Monoclinic Pb5SnS4Se2 from first principles

The starting structure is that of PbS (Fm-3m), with 1/6 of the Pb replaced by Sn and 1/3 of the S replaced by Se in one ordered arrangement.

Structure relaxed by PBE in the program VASP. Also run on that structure: the hybrid HSE06@PBE (GPAW). Relaxed separately: the machine-learned potential PET-OMAD-S.

Computing times, on virtual CPUs of a shared server
Method | k-points | One run
PBE (VASP) | 6×4×6 | not given
r2SCAN (VASP) | 6×4×6 | not given
HSE06@PBE (GPAW) | 3×2×3 | 3.6 min on 8 CPUs
PET-OMAD-S | n/a | under 1 s on 1 CPU
One run is the wall time to compute the 12-atom cell from scratch, at fixed geometry with those k-points, plus any analysis of its bands, orbitals and charges, which differs between methods.

The HSE06@PBE k-mesh misses a band edge, which was reached by a step of 0.39 eV along the PBE bands. Spin-orbit coupling is left out of the properties listed below, though the crystal holds Pb. The formation energy's elemental references include the S8 molecule.

Method | Band gap (eV) | Formation energy (eV/atom) | Volume per atom (Å³) | Bulk modulus (GPa)
PBE | 0.28 | −0.521 | 27.72 | n/a
HSE06@PBE | 0.55 | n/a | n/a | n/a
PET-OMAD-S | n/a | −0.523 | 26.24 | 52

The PBE gap is so narrow that the bands may be crossed or inverted.

At 0 K, PET-OMAD-S finds no imaginary vibration in a supercell of 24 atoms.

data_Pb5SnS4Se2
_symmetry_space_group_name_H-M 'C2/m'
_symmetry_Int_Tables_number 12
_cell_length_a 22.23
_cell_length_b 4.282
_cell_length_c 7.414
_cell_angle_alpha 90
_cell_angle_beta 109.47
_cell_angle_gamma 90
loop_
_atom_site_label
_atom_site_fract_x
_atom_site_fract_y
_atom_site_fract_z
S1 0.5807 0 0.2418
S2 0.2532 0 0.2572
Se1 0.0849 0 0.7569
Sn1 0 0 0
Pb1 0 0.5 0.5
Pb2 0.6707 0 0.0134
Pb3 0.1655 0 0.4898

Sn has 4 S at 2.98 and 2 Se at 3.01 Å.